Crystal record: NbNiSi4 (R-3m)

This crystal was built from TiNiSi4 (R-3m; itself made from NiSi2 by substitution) by replacing Ti by Nb.

PBEsol: plane-wave DFT, gave the structure
PET-OMat-S: machine-learned potential, relaxed for itself

Computing times, on virtual CPUs of a shared Intel Xeon (Granite Rapids) server
Method | k-points | One run
PBEsol | 12×12×12 | 65 s on 1 CPU
r2SCAN | 12×12×12 | 4.2 min on 1 CPU
PET-OMat-S | n/a | under 1 s on 1 CPU
One run is the wall time to compute the 6-atom cell from scratch, at fixed geometry with those k-points, plus any analysis of its bands, orbitals and charges, which differs between methods.

The density of states is a broadened average over interpolated bands, and can be 20% or more from the value at the Fermi level itself. The properties listed below are for a state with no moment on Ni.

The crystal is trigonal (R-3m). Its primitive cell in extended XYZ format, in Å:
6
Lattice="3.658 0 0 1.829 0 -3.1679 -1.829 7.5761 1.056" pbc="T T T"
Si 1.829 0.994 -1.056
Si 0 2.274 0
Si 3.658 5.302 -2.112
Si 1.829 6.582 -1.056
Nb 1.829 3.788 -1.056
Ni 0 0 0

Formation energy (eV/atom): PBEsol gives −0.344, PET-OMat-S gives −0.278
Volume per atom (Å³): PBEsol gives 14.63, PET-OMat-S gives 15.05
Bulk modulus (GPa): PET-OMat-S gives 139
Density of states at E_F (states/eV per atom): PBEsol gives 0.38

It has no band gap in PBEsol.

At 0 K, PET-OMat-S finds no imaginary vibration in a supercell of 24 atoms.